Relaxed structures: V3Pd

The amount of Ca in V3Pd was varied, by putting it in place of one V atom in cells of 32, 16 and 8 atoms. In each cell the atoms and the lattice relaxed.

Ca substituting for V in V3Pd (Pm-3n), 4.17% Ca, relaxed in PBEsol:
{"group": "I-4m2", "cell": {"a": 9.576, "c": 9.577}, "sites": [["Ca", "2a", 0, 0, 0], ["Pd", "8i", 0, 0.2507, 0.621], ["Pd", "8i", 0, 0.2563, 0.1256], ["V", "2b", 0, 0, 0.5], ["V", "2c", 0, 0.5, 0.25], ["V", "2d", 0, 0.5, 0.75], ["V", "4e", 0, 0, 0.2706], ["V", "4f", 0, 0.5, 0.0008], ["V", "16j", 0.1247, 0.2489, 0.3731], ["V", "16j", 0.1272, 0.2566, 0.8711]]}

Ca substituting for V in V3Pd (Pm-3n), 8.33% Ca, relaxed in PBEsol:
{"group": "I-42m", "cell": {"a": 6.822, "c": 9.659}, "sites": [["Ca", "2a", 0, 0, 0], ["Pd", "8i", 0.2452, 0.2452, 0.3763], ["V", "2b", 0, 0, 0.5], ["V", "4e", 0, 0, 0.2686], ["V", "16j", 0.1192, 0.373, 0.629]]}

Ca substituting for V in V3Pd (Pm-3n), 16.7% Ca, spin-polarized, relaxed in PBEsol:
{"group": "P-4m2", "cell": {"a": 4.85, "c": 5.025}, "sites": [["Ca", "1a", 0, 0, 0], ["Pd", "2g", 0, 0.5, 0.2562], ["V", "1d", 0, 0, 0.5], ["V", "4k", 0.2567, 0.5, 0.7352]]}
